Computed properties of HfTa2Nb3C6 (Cm)

The starting structure is that of TaC (Fm-3m), with 1/2 of the Ta replaced by Nb and 1/6 of the Ta replaced by Hf in one ordered arrangement.

Method
We optimised the atoms and lattice with plane-wave PBEsol in VASP, keeping the symmetry. For comparison we relaxed it with the machine-learned potential PET-MAD-S 1.6.

Computing times, on virtual CPUs of a shared server
Method | k-points | One run
PBEsol (VASP) | 10×7×10 | 2.7 min on 8 CPUs
r2SCAN (VASP) | 10×7×10 | 3 min on 16 CPUs
PET-MAD-S 1.6 | n/a | under 1 s on 1 CPU
One run is the wall time to compute the 12-atom cell from scratch, at fixed geometry with those k-points, plus any analysis of its bands, orbitals and charges, which differs between methods.

The density of states is a broadened average over interpolated bands, and can be 20% or more from the value at the Fermi level itself. The formation energy's elemental references include diamond-cubic C.

Structure
{"space_group": "Cm (No. 8)", "abc_angstrom": [16.424, 3.16, 5.476], "angles": [90, 109.44, 90], "sites": [["C", "2a", 0.916, 0, 0.2499], ["C", "2a", 0.252, 0, 0.2494], ["C", "2a", 0.5815, 0, 0.2452], ["C", "2a", 0.4157, 0, 0.7483], ["C", "2a", 0.7527, 0, 0.7555], ["C", "2a", 0.0822, 0, 0.7518], ["Nb", "2a", 0.9989, 0, 0.9979], ["Nb", "2a", 0.6657, 0, 0.9997], ["Nb", "2a", 0.4996, 0, 0.4992], ["Hf", "2a", 0.1666, 0, 0.4998], ["Ta", "2a", 0.3346, 0, 0.0025], ["Ta", "2a", 0.8345, 0, 0.5008]]}

Stability
At 0 K, PET-MAD-S 1.6 finds no imaginary vibration in a supercell of 24 atoms.

Properties
Formation energy (eV/atom): PBEsol gives −0.731, PET-MAD-S 1.6 gives −0.795
Volume per atom (Å³): PBEsol gives 11.17, PET-MAD-S 1.6 gives 11.38
Bulk modulus (GPa): PET-MAD-S 1.6 gives 249
Density of states within 0.4 eV of E_F (states/eV per atom): PBEsol gives 0.32

It has no band gap in PBEsol, and the states at the Fermi level are mainly Nb d and Ta d.